Relaxed structures: TaTiSi2

One point defect at a time was put into TaTiSi2: Si vacancy; Ta vacancy; O interstitial. The perfect cell has 28 atoms. Its lattice was held, and the atoms relaxed.

A neutral Si vacancy in TaTiSi2 (R-3m), 28-atom cell, relaxed in PBEsol (VASP):
{"group": "R3", "cell": {"a": 9.44, "c": 17.704}, "sites": [["Si", "3a", 0, 0, 0.5345], ["Si", "9b", 0.0451, 0.8053, 0.2014], ["Si", "9b", 0.048, 0.8085, 0.7044], ["Si", "9b", 0.1411, 0.429, 0.5326], ["Si", "9b", 0.1443, 0.4278, 0.0377], ["Ta", "3a", 0, 0, 0.2843], ["Ta", "9b", 0.046, 0.8085, 0.9512], ["Ta", "9b", 0.1382, 0.4272, 0.2868], ["Ti", "3a", 0, 0, 0.7859], ["Ti", "9b", 0.0465, 0.808, 0.4516], ["Ti", "9b", 0.1407, 0.4282, 0.7868]]}

A neutral Ta vacancy in TaTiSi2 (R-3m), 28-atom cell, relaxed in PBEsol (VASP):
{"group": "R-3", "cell": {"a": 9.44, "c": 17.704}, "sites": [["Si", "6c", 0, 0, 0.2426], ["Si", "18f", 0.0248, 0.8481, 0.9236], ["Si", "18f", 0.0525, 0.816, 0.4164], ["Ta", "18f", 0.0542, 0.8128, 0.6714], ["Ti", "3b", 0, 0, 0.5], ["Ti", "18f", 0.0307, 0.7803, 0.174]]}

A neutral O interstitial in TaTiSi2 (R-3m), 28-atom cell, relaxed in PBEsol (VASP):
{"group": "R3", "cell": {"a": 9.44, "c": 17.704}, "sites": [["O", "3a", 0, 0, 0.2431], ["Si", "3a", 0, 0, 0.0959], ["Si", "3a", 0, 0, 0.6125], ["Si", "9b", 0.0435, 0.8037, 0.7725], ["Si", "9b", 0.0604, 0.7971, 0.277], ["Si", "9b", 0.1381, 0.4295, 0.6072], ["Si", "9b", 0.1444, 0.4202, 0.105], ["Ta", "3a", 0, 0, 0.8557], ["Ta", "9b", 0.0587, 0.8245, 0.5232], ["Ta", "9b", 0.1523, 0.4336, 0.8579], ["Ti", "3a", 0, 0, 0.3602], ["Ti", "9b", 0.0426, 0.8063, 0.0191], ["Ti", "9b", 0.1379, 0.4315, 0.3601]]}
